Computed properties of VNbWC3 (I4mm)

VNbWC3 was derived from TaNbWC3 (I4mm; itself made from TaC by substitution) by replacing Ta by V.

Structure relaxed by r2SCAN in our DFT code. Relaxed separately: the hybrid HSE06 (our DFT code), PBEsol (our DFT code) and the machine-learned potential PET-MAD-S 1.6.

Computing times, on virtual CPUs of a shared AMD EPYC server
Method | k-points | One run
r2SCAN (our DFT code) | 12×12×12 | 84 s on 1 CPU
PBEsol (our DFT code) | 12×12×12 | 60 s on 1 CPU
SCAN+rVV10 (VASP) | 12×12×12 | not given
r2SCAN+SOC (our DFT code) | 12×12×12 | 1.9 min on 2 CPUs
HSE06 (our DFT code) | 10×10×10 | 89 s on 6 CPUs
PET-MAD-S 1.6 | n/a | under 1 s on 1 CPU
PBEsol+DMFT (w2dynamics) | 12×12×12 | not given
One run is the wall time to compute the 6-atom cell from scratch, at fixed geometry with those k-points, plus any analysis of its bands, orbitals and charges, which differs between methods. DMFT's k-points and times are for primitive cells, which can have fewer atoms, and one run covers its bands and all the iterations of its loop.

The formation energy's elemental references include diamond-cubic C. HSE06 tends to make a metal's bands too wide and its moments too large, so a GGA is often nearer to measurement. The density of states is a broadened average over interpolated bands, and can be 20% or more from the value at the Fermi level itself. The k-mesh alone can make changes of about 3% in the density of states, so its trend here is hardly resolved.

The crystal is tetragonal (I4mm). Its primitive cell in extended XYZ format, in Å:
6
Lattice="3.0769 0 -0.0003 -0.0003 0 -3.0769 1.5383 6.5285 -1.5386" pbc="T T T"
C 3.077 2.19 -3.077
C 1.538 4.375 -1.539
C 3.077 6.49 -3.077
Nb 1.538 2.273 -1.539
V 3.077 4.372 -3.077
W 1.538 6.414 -1.539

Property | r2SCAN | HSE06 | PBEsol | PET-MAD-S 1.6
Formation energy (eV/atom) | −0.346 | −0.303 | −0.317 | −0.339
Volume per atom (Å³) | 10.30 | 10.11 | 10.09 | 10.29
Bulk modulus (GPa) | n/a | 337 | 330 | 270
Density of states at E_F (states/eV per atom) | 0.46 | 0.35 | 0.48 | n/a
Shear modulus (GPa) | n/a | 216 | 206 | 133
Debye temperature from elasticity (K) | n/a | 711 | 695 | 562
Highest phonon at Γ (cm⁻¹) | 754 | 781 | 749 | 719

It has no band gap in r2SCAN, and the states at the Fermi level are mainly V d and W d. It has none in HSE06 either. Dynamical mean-field theory (PBEsol+DMFT in w2dynamics; U = 3 eV and J = 0.48 eV on Nb d; U = 4.9 eV and J = 0.64 eV on V d) describes the paramagnet at 600 K. Such results depend on U and J. The paramagnet is a Fermi liquid. It has a mass enhancement of 1.2 and no large unscreened d moment.

At 0 K, r2SCAN finds no imaginary vibration at the zone centre, though PET-MAD-S 1.6 finds it unstable, with imaginary vibration in a supercell of 24 atoms (down to 119i cm⁻¹).